Relaxed structures: RbMgCrCl6

In RbMgCrCl6, the spins of the Cr atoms were started parallel, alternating in sign from one plane of Cr to the next, or absent. Indices refer to the conventional cell of the ordered crystal (P312). On the hexagonal axes of the simpler crystal in which Mg and Cr aren't told apart, (0001) is of the type {0001} and (10-10) is of the type {10-10}. The atoms, the lattice and the sizes of the moments relaxed in each state.

RbMgCrCl6 (P312), spins ferromagnetic, relaxed in r2SCAN (VASP):
{"group": "P312", "cell": {"a": 6.294, "c": 7.384}, "sites": [["Cl", "6l", 0.374, 0.0157, 0.3151], ["Cr", "1f", "2/3", "1/3", 0.5], ["Mg", "1d", "1/3", "2/3", 0.5], ["Rb", "1a", 0, 0, 0]]}

RbMgCrCl6 (P312), spins ferromagnetic, relaxed in PBEsol (VASP):
{"group": "P312", "cell": {"a": 6.254, "c": 7.32}, "sites": [["Cl", "6l", 0.3756, 0.0182, 0.3148], ["Cr", "1f", "2/3", "1/3", 0.5], ["Mg", "1d", "1/3", "2/3", 0.5], ["Rb", "1a", 0, 0, 0]]}

RbMgCrCl6 (P312), spins alternating (0001) planes, relaxed in r2SCAN (VASP):
{"group": "P312", "cell": {"a": 6.294, "c": 7.385}, "sites": [["Cl", "6l", 0.0406, 0.3491, 0.3151], ["Cr", "1d", "1/3", "2/3", 0.5], ["Mg", "1b", 0, 0, 0.5], ["Rb", "1e", "2/3", "1/3", 0]]}

RbMgCrCl6 (P312), spins alternating (0001) planes, relaxed in PBEsol (VASP):
{"group": "P312", "cell": {"a": 6.254, "c": 7.32}, "sites": [["Cl", "6l", 0.3756, 0.0182, 0.3148], ["Cr", "1f", "2/3", "1/3", 0.5], ["Mg", "1d", "1/3", "2/3", 0.5], ["Rb", "1a", 0, 0, 0]]}

RbMgCrCl6 (P312), spins alternating (10-10) planes, relaxed in r2SCAN (VASP):
{"group": "P312", "cell": {"a": 6.294, "c": 7.385}, "sites": [["Cl", "6l", 0.0158, 0.374, 0.6849], ["Cr", "1d", "1/3", "2/3", 0.5], ["Mg", "1f", "2/3", "1/3", 0.5], ["Rb", "1a", 0, 0, 0]]}

RbMgCrCl6 (started in P312), spins alternating (10-10) planes, relaxed in PBEsol (VASP):
{"group": "C2", "cell": {"a": 6.254, "b": 10.833, "c": 7.319, "beta": 90.02}, "sites": [["Cl", "4c", 0.1335, 0.4909, 0.3148], ["Cl", "4c", 0.1694, 0.1878, 0.3148], ["Cl", "4c", 0.1968, 0.8213, 0.3148], ["Cr", "2b", 0, 0.3333, 0.5], ["Mg", "2b", 0, 0.6667, 0.5], ["Rb", "2a", 0, 0, 0]]}

RbMgCrCl6 (P312), spins alternating (10-11) planes, relaxed in r2SCAN (VASP):
{"group": "P312", "cell": {"a": 6.294, "c": 7.386}, "sites": [["Cl", "6l", 0.3739, 0.0158, 0.3152], ["Cr", "1f", "2/3", "1/3", 0.5], ["Mg", "1d", "1/3", "2/3", 0.5], ["Rb", "1a", 0, 0, 0]]}

RbMgCrCl6 (P312), spins alternating (10-11) planes, relaxed in PBEsol (VASP):
{"group": "P312", "cell": {"a": 6.255, "c": 7.319}, "sites": [["Cl", "6l", 0.3516, 0.0422, 0.6852], ["Cr", "1f", "2/3", "1/3", 0.5], ["Mg", "1b", 0, 0, 0.5], ["Rb", "1c", "1/3", "2/3", 0]]}

RbMgCrCl6 (P312), no spin, relaxed in r2SCAN (VASP):
{"group": "P312", "cell": {"a": 6.26, "c": 7.379}, "sites": [["Cl", "6l", 0.3746, 0.0186, 0.3173], ["Cr", "1f", "2/3", "1/3", 0.5], ["Mg", "1d", "1/3", "2/3", 0.5], ["Rb", "1a", 0, 0, 0]]}

RbMgCrCl6 (P312), no spin, relaxed in PBEsol (VASP):
{"group": "P312", "cell": {"a": 6.225, "c": 7.311}, "sites": [["Cl", "6l", 0.3753, 0.0214, 0.3176], ["Cr", "1f", "2/3", "1/3", 0.5], ["Mg", "1d", "1/3", "2/3", 0.5], ["Rb", "1a", 0, 0, 0]]}
